Computed properties of AgCu2In (Pm)

AgCu2In was modelled from AgCu2Sn (Pm; itself made from Cu3Sn by substitution) by replacing Sn by In.

r2SCAN: meta-GGA DFT (VASP), gave the structure
PBE: plane-wave DFT (VASP), relaxed for itself
SevenNet-l3i5: machine-learned potential, relaxed for itself

Computing times, on virtual CPUs of a shared server
Method | k-points | One run
r2SCAN (VASP) | 8×8×6 | not given
r2SCAN (GPAW) | 8×8×6 | 4.4 min on 8 CPUs
PBE (VASP) | 8×8×6 | not given
TPSS (VASP) | 8×8×6 | not given
SevenNet-l3i5 | n/a | under 1 s on 1 CPU
One run is the wall time to compute the 8-atom cell from scratch, at fixed geometry with those k-points, plus any analysis of its bands, orbitals and charges, which differs between methods.

The density of states is a broadened average over interpolated bands, and can be 20% or more from the value at the Fermi level itself.

The crystal is monoclinic, Pm (No. 6), with a = 4.881 Å, b = 4.441 Å, c = 5.717 Å, β = 92.4°. Its sites are Cu 1a (0.855, 0, 0.259), 1b (0.145, 1/2, 0.273), 1b (0.182, 1/2, 0.731), 1a (0.310, 0, 0.504); Ag 1b (0.693, 1/2, 0.994), 1a (0.842, 0, 0.738); In 1b (0.647, 1/2, 0.481), 1a (0.326, 0, 0.021).

At 0 K, SevenNet-l3i5 finds no imaginary vibration in a supercell of 64 atoms. In r2SCAN it is unstable against its elements.

Property | r2SCAN | PBE | SevenNet-l3i5
Formation energy (eV/atom) | 0.031 | 0.035 | 0.016
Volume per atom (Å³) | 15.48 | 16.07 | 15.95
Bulk modulus (GPa) | n/a | n/a | 99
Density of states at E_F (states/eV per atom) | 0.31 | 0.33 | n/a

It has no band gap in r2SCAN.